Cubic Fe6Al2O from first principles

This crystal was built from Sc6Al2O (Fm-3m) by replacing Sc by Fe.

PBEsol: plane-wave DFT (VASP), gave the structure
PET-OMat-S: machine-learned potential, relaxed for itself
r2SCAN: meta-GGA DFT (VASP), relaxed for itself

Computing times, on virtual CPUs of a shared AMD EPYC server
Method | k-points | One run
PBEsol (VASP) | 6×6×6 | 1.9 min on 1 CPU
r2SCAN (VASP) | 6×6×6 | 3.3 min on 1 CPU
PET-OMat-S | n/a | under 1 s on 1 CPU
One run is the wall time to compute the 9-atom cell from scratch, at fixed geometry with those k-points, plus any analysis of its bands, orbitals and charges, which differs between methods.

The density of states is a broadened average over interpolated bands, and can be 20% or more from the value at the Fermi level itself. Bulk Fe6Al2O was computed with parallel spins. At its relaxed geometry under PBEsol, one antiparallel start ends about 15 meV per magnetic atom higher, and no other order was tried.

{"space_group": "Fm-3m (No. 225)", "abc_angstrom": [7.262, 7.262, 7.262], "angles": [90, 90, 90], "sites": [["O", "4a", 0, 0, 0], ["Al", "8c", 0.25, 0.25, 0.25], ["Fe", "24e", 0, 0, 0.2605]]}

At 0 K, PBEsol finds it unstable against strain.

Property | Method and value
Formation energy (eV/atom) | PBEsol gives −0.284
Spin moment per atom (μB) | PBEsol gives 0.86, r2SCAN gives 1.80
Volume per atom (Å³) | PBEsol gives 10.64, PET-OMat-S gives 14.13
Density of states at E_F (states/eV per atom) | PBEsol gives 1.20, r2SCAN gives 0.85
Highest phonon at Γ (cm⁻¹) | PBEsol gives 439, PET-OMat-S gives 314

It has no band gap in PBEsol, and the states at the Fermi level are mainly Fe d. The hybrid HSE06 in the program VASP has no result, as it failed a test of convergence.